In2PSb (P4/mmm)

In2PSb was modelled from In2AsSb (P4/mmm; itself made from InAs by substitution) by replacing As by P.

VASP relaxed the cell in PBEsol, with PBE PAW potentials (P, In_d, Sb), a 520 eV cutoff, Gaussian smearing of 0.1 eV. A copy was also relaxed with the machine-learned potential PET-MAD-S 1.6.

Computing times, on virtual CPUs of a shared server
Method | k-points | One run
PBEsol (VASP) | 9×9×6 | 1.8 min on 1 CPU
r2SCAN (VASP) | 9×9×6 | 4.7 min on 2 CPUs
PET-MAD-S 1.6 | n/a | under 1 s on 1 CPU
One run is the wall time to compute the 4-atom cell from scratch, at fixed geometry with those k-points, plus any analysis of its bands, orbitals and charges, which differs between methods.

A machine-learned potential finds that this structure, once disturbed, distorts and gains at least 69 meV per atom. The density of states is a broadened average over interpolated bands, and can be 20% or more from the value at the Fermi level itself. PBEsol: This metal's phonons change too much with the k-mesh or smearing to give. The formation energy's elemental references include orthorhombic P. The Fermi velocity is from interpolated bands, which at times puts it 10 to 20% too low.

data_In2PSb
_symmetry_space_group_name_H-M 'P4/mmm'
_symmetry_Int_Tables_number 123
_cell_length_a 4.094
_cell_length_b 4.094
_cell_length_c 5.762
_cell_angle_alpha 90
_cell_angle_beta 90
_cell_angle_gamma 90
loop_
_atom_site_label
_atom_site_fract_x
_atom_site_fract_y
_atom_site_fract_z
P1 0.5 0.5 0.5
In1 0 0 0.5
In2 0.5 0.5 0
Sb1 0 0 0

Property | PBEsol | PET-MAD-S 1.6
Formation energy (eV/atom) | 0.088 | 0.020
Volume per atom (Å³) | 24.15 | 24.62
Bulk modulus (GPa) | 67 | 65
Density of states at E_F (states/eV per atom) | 0.57 | n/a
Mean Fermi velocity (10⁵ m/s) | 7.5 | n/a

It has no band gap in PBEsol, and the states at the Fermi level are mainly P p and Sb p.

At 0 K, PBEsol finds it unstable, with imaginary vibration at the zone centre (down to 31i cm⁻¹). In PBEsol it is unstable against its elements.